Computed properties of LuNi4Ga2Al (R-3m)

This crystal was derived from YNi4Ga2Al (R-3m) by replacing Y by Lu.

The geometry is from PBEsol (our DFT code, 420 eV cutoff) under symmetry constraints. Values from the hybrid HSE06 (our DFT code), the machine-learned potential SevenNet-0 and the hybrid HISS (our DFT code) follow a separate relaxation.

Computing times, on virtual CPUs of a shared AMD EPYC server
Method | k-points | One run
PBEsol (our DFT code) | 10×10×10 | 66 s on 1 CPU
r2SCAN (VASP) | 10×10×10 | not given
MS-PBEl (VASP) | 10×10×10 | not given
HISS (our DFT code) | 8×8×8 | 63 s on 8 CPUs
HSE06 (our DFT code) | 8×8×8 | 50 s on 8 CPUs
SevenNet-0 | n/a | under 1 s on 1 CPU
One run is the wall time to compute the 8-atom cell from scratch, at fixed geometry with those k-points, plus any analysis of its bands, orbitals and charges, which differs between methods.

The properties listed below are for a state with no moment on Ni. HSE06 tends to make a metal's bands too wide and its moments too large, so a GGA is often nearer to measurement. HISS tends to make a metal's bands too wide and its moments too large, so a GGA is often nearer to measurement. HISS is a doubly range-separated hybrid on PBE, with exact exchange only at middle range. The density of states is a broadened average over interpolated bands, and can be 20% or more from the value at the Fermi level itself.

Property | PBEsol | HSE06 | SevenNet-0 | HISS
Formation energy (eV/atom) | −0.519 | −0.544 | −0.528 | n/a
Volume per atom (Å³) | 13.52 | 13.92 | 14.13 | 13.70
Bulk modulus (GPa) | n/a | n/a | 112 | n/a
Density of states at E_F (states/eV per atom) | 0.50 | 0.34 | n/a | 0.33
Highest phonon at Γ (cm⁻¹) | 405 | n/a | 351 | n/a

It has no band gap in PBEsol. It has none in HISS or HSE06 either.

At 0 K, PBEsol finds no imaginary vibration at the zone centre.

The crystal is trigonal (R-3m). Its primitive cell in fractional coordinates:
a, b, c = 4.039, 4.039, 8.003 Å; α, β, γ = 90°, 104.62°, 120°
Al 0 0.5 0.5
Ni 0.2611 0.1305 0.3916
Ni 0.7389 0.8695 0.6084
Ni 0.7999 0.4 0.1999
Ni 0.2001 0.6 0.8001
Ga 0.4895 0.2448 0.7343
Ga 0.5105 0.7552 0.2657
Lu 0 0 0